Computed properties of W2GaC (P63/mmc)

This crystal was modelled from Cr2GaC (P63/mmc) by replacing Cr by W.

Structure relaxed by r2SCAN in our DFT code. Relaxed separately: the hybrid HSE06 (our DFT code) and PBEsol (our DFT code).

Computing times, on virtual CPUs of a shared AMD EPYC server
Method | k-points | One run
r2SCAN (our DFT code) | 16×16×3 | 47 s on 1 CPU
r2SCAN (GPAW) | 16×16×3 | not given
PBEsol (our DFT code) | 16×16×3 | 28 s on 1 CPU
SCAN (GPAW) | 16×16×3 | not given
MS1 (VASP) | 16×16×3 | not given
HSE06 (our DFT code) | 13×13×3 | 26 s on 8 CPUs
RPA@r2SCAN (VASP) | n/a | not given
One run is the wall time to compute the 8-atom cell from scratch, at fixed geometry with those k-points, plus any analysis of its bands, orbitals and charges, which differs between methods. The RPA's time for a cell covers about twenty starts of its program, on the primitive cell and several k-meshes, which count as one run.

The formation energy's elemental references include diamond-cubic C. HSE06 tends to make a metal's bands too wide and its moments too large, so a GGA is often nearer to measurement. The density of states is a broadened average over interpolated bands, and can be 20% or more from the value at the Fermi level itself.

Property | r2SCAN | HSE06 | PBEsol
Formation energy (eV/atom) | 0.079 | 0.092 | 0.015
Volume per atom (Å³) | 13.24 | 13.17 | 13.07
Bulk modulus (GPa) | 223 | 231 | 223
Density of states at E_F (states/eV per atom) | 0.50 | 0.41 | 0.53
Shear modulus (GPa) | 99 | 108 | 101
Debye temperature from elasticity (K) | 373 | 389 | 376

It has no band gap in r2SCAN, and the states at the Fermi level are mainly W d. It has none in HSE06 either. The machine-learned potential SevenNet-0 disagrees on the shear modulus, giving 50 GPa.

At 0 K, PBEsol finds no imaginary vibration at the zone centre, though the machine-learned potential SevenNet-0 finds a vibration that is very soft or unstable. In r2SCAN it is unstable against its elements. The RPA's numerical error is about 5 meV per atom in a crystal with a clear gap and 15 in one without, or at times three times that, so it doesn't resolve smaller differences. In RPA@r2SCAN (VASP), at the r2SCAN geometry, this crystal's formation energy from the elements is 0.052 eV/atom.

The crystal is hexagonal (P63/mmc). Its primitive cell in extended XYZ format, in Å:
8
Lattice="3.0581 0 0 -1.5291 2.6484 0 0 0 13.0754" pbc="T T T"
C 0 0 0
C 0 0 6.538
W 0 1.766 7.709
W 1.529 0.883 5.366
W 1.529 0.883 1.171
W 0 1.766 11.904
Ga 0 1.766 3.269
Ga 1.529 0.883 9.807